Relaxed structures: BaSrTi2O6

Shear strain was applied to BaSrTi2O6 between [001] and [110]. The strain is the decrease of the right angle between them, in hundredths of a radian. Only the atoms relaxed in the strained cells.

BaSrTi2O6 (Fm-3m), +1.12% shear strain between [001] and [110], relaxed in PBE (VASP):
{"group": "C2/m", "cell": {"a": 9.72, "b": 5.642, "c": 5.642, "beta": 124.84}, "sites": [["Ba", "2b", 0, 0.5, 0], ["O", "2a", 0, 0, 0], ["O", "2d", 0, 0.5, 0.5], ["O", "4e", 0.25, 0.25, 0], ["O", "4f", 0.25, 0.25, 0.5], ["Sr", "2c", 0, 0, 0.5], ["Ti", "4i", 0.25, 0, 0.25]]}

BaSrTi2O6 (Fm-3m), +2.25% shear strain between [001] and [110], relaxed in PBE (VASP):
{"group": "C2/m", "cell": {"a": 9.668, "b": 5.642, "c": 5.642, "beta": 124.4}, "sites": [["Ba", "2c", 0, 0, 0.5], ["O", "2a", 0, 0, 0], ["O", "2d", 0, 0.5, 0.5], ["O", "4e", 0.25, 0.25, 0], ["O", "4f", 0.25, 0.25, 0.5], ["Sr", "2b", 0, 0.5, 0], ["Ti", "4i", 0.25, 0, 0.2499]]}

BaSrTi2O6 (Fm-3m), +3.38% shear strain between [001] and [110], relaxed in PBE (VASP):
{"group": "C2/m", "cell": {"a": 9.616, "b": 5.642, "c": 5.643, "beta": 123.97}, "sites": [["Ba", "2c", 0, 0, 0.5], ["O", "2a", 0, 0, 0], ["O", "2d", 0, 0.5, 0.5], ["O", "4e", 0.25, 0.25, 0], ["O", "4f", 0.25, 0.25, 0.5], ["Sr", "2b", 0, 0.5, 0], ["Ti", "4i", 0.25, 0, 0.2499]]}
